Relaxed structures: Zr2CN

Biaxial strain was applied to Zr2CN in the (001) plane. Positive strain is tensile. The atoms and the rest of the lattice relaxed, so that the only stress is the imposed one.

Zr2CN (P4/mmm), -2.4% biaxial strain in the (001) plane, relaxed in PBE (VASP):
{"group": "P4/mmm", "cell": {"a": 3.213, "c": 4.7}, "sites": [["C", "1b", 0, 0, 0.5], ["N", "1c", 0.5, 0.5, 0], ["Zr", "1a", 0, 0, 0], ["Zr", "1d", 0.5, 0.5, 0.5]]}

Zr2CN (P4/mmm), -1.2% biaxial strain in the (001) plane, relaxed in PBE (VASP):
{"group": "P4/mmm", "cell": {"a": 3.252, "c": 4.675}, "sites": [["C", "1b", 0, 0, 0.5], ["N", "1c", 0.5, 0.5, 0], ["Zr", "1a", 0, 0, 0], ["Zr", "1d", 0.5, 0.5, 0.5]]}

Zr2CN (P4/mmm), +1.2% biaxial strain in the (001) plane, relaxed in PBE (VASP):
{"group": "P4/mmm", "cell": {"a": 3.331, "c": 4.627}, "sites": [["C", "1b", 0, 0, 0.5], ["N", "1c", 0.5, 0.5, 0], ["Zr", "1a", 0, 0, 0], ["Zr", "1d", 0.5, 0.5, 0.5]]}

Zr2CN (P4/mmm), +2.4% biaxial strain in the (001) plane, relaxed in PBE (VASP):
{"group": "P4/mmm", "cell": {"a": 3.371, "c": 4.604}, "sites": [["C", "1b", 0, 0, 0.5], ["N", "1c", 0.5, 0.5, 0], ["Zr", "1a", 0, 0, 0], ["Zr", "1d", 0.5, 0.5, 0.5]]}

Zr2CN (P4/mmm), +2.4% biaxial strain in the (001) plane, other dimensions held, relaxed in PBE (VASP):
{"group": "P4/mmm", "cell": {"a": 3.371, "c": 4.651}, "sites": [["C", "1b", 0, 0, 0.5], ["N", "1c", 0.5, 0.5, 0], ["Zr", "1a", 0, 0, 0], ["Zr", "1d", 0.5, 0.5, 0.5]]}
